Relaxed structures: Pb2SbNbO6

Biaxial strain was applied to Pb2SbNbO6 in the (001) plane. Positive strain is tensile. Indices refer to the conventional cell of the ordered crystal (Amm2). The atoms and the rest of the lattice relaxed, so that the only stress is the imposed one.

Pb2SbNbO6 (Amm2), unstable to distortion according to a learned potential, relaxed in PBEsol (VASP):
{"group": "Amm2", "cell": {"a": 6.029, "b": 3.976, "c": 12.968}, "sites": [["Nb", "2a", 0, 0, 0.9329], ["O", "2a", 0, 0, 0.4551], ["O", "2b", 0.5, 0, 0.5943], ["O", "4c", 0.2109, 0, 0.0682], ["O", "4c", 0.2436, 0, 0.8461], ["Pb", "2a", 0, 0, 0.6414], ["Pb", "2b", 0.5, 0, 0.4017], ["Sb", "2b", 0.5, 0, 0.146]]}

Pb2SbNbO6 (Amm2), +0.8% biaxial strain in the (001) plane, relaxed in PBEsol (VASP):
{"group": "Pm", "cell": {"a": 4.008, "b": 6.078, "c": 6.765, "beta": 107.2}, "sites": [["Nb", "1a", 0.9337, 0, 0.8669], ["O", "1a", 0.455, 0, 0.9099], ["O", "1b", 0.5927, 0.5, 0.1858], ["O", "2c", 0.0687, 0.2098, 0.1379], ["O", "2c", 0.847, 0.2428, 0.6938], ["Pb", "1a", 0.6411, 0, 0.2826], ["Pb", "1b", 0.4017, 0.5, 0.802], ["Sb", "1b", 0.1444, 0.5, 0.2893]]}

Pb2SbNbO6 (Amm2), +1.6% biaxial strain in the (001) plane, relaxed in PBEsol (VASP):
{"group": "Pm", "cell": {"a": 4.039, "b": 6.126, "c": 6.746, "beta": 107.3}, "sites": [["Nb", "1a", 0.9354, 0, 0.8678], ["O", "1a", 0.4548, 0, 0.9098], ["O", "1b", 0.5908, 0.5, 0.1829], ["O", "2c", 0.0688, 0.2087, 0.1394], ["O", "2c", 0.8475, 0.2419, 0.6954], ["Pb", "1a", 0.6406, 0, 0.2823], ["Pb", "1b", 0.4036, 0.5, 0.8009], ["Sb", "1b", 0.1423, 0.5, 0.2865]]}

Pb2SbNbO6 (Amm2), +2.4% biaxial strain in the (001) plane, relaxed in PBEsol (VASP):
{"group": "Pm", "cell": {"a": 4.077, "b": 6.174, "c": 6.418, "beta": 102.11}, "sites": [["Nb", "1a", 0.98, 0, 0.868], ["O", "1a", 0.4608, 0, 0.9053], ["O", "1b", 0.5596, 0.5, 0.1871], ["O", "2c", 0.0332, 0.2085, 0.1408], ["O", "2c", 0.8717, 0.2379, 0.6881], ["Pb", "1a", 0.6171, 0, 0.2918], ["Pb", "1b", 0.4847, 0.5, 0.798], ["Sb", "1b", 0.0881, 0.5, 0.2918]]}

Pb2SbNbO6 (Amm2), +2.4% biaxial strain in the (001) plane, other dimensions held, relaxed in PBEsol (VASP):
{"group": "Pm", "cell": {"a": 4.071, "b": 6.174, "c": 6.796, "beta": 107.43}, "sites": [["Nb", "1a", 0.9352, 0, 0.8698], ["O", "1a", 0.4557, 0, 0.9116], ["O", "1b", 0.5887, 0.5, 0.1775], ["O", "2c", 0.07, 0.2076, 0.1402], ["O", "2c", 0.8499, 0.2411, 0.7004], ["Pb", "1a", 0.6395, 0, 0.2787], ["Pb", "1b", 0.4004, 0.5, 0.7996], ["Sb", "1b", 0.1407, 0.5, 0.2814]]}
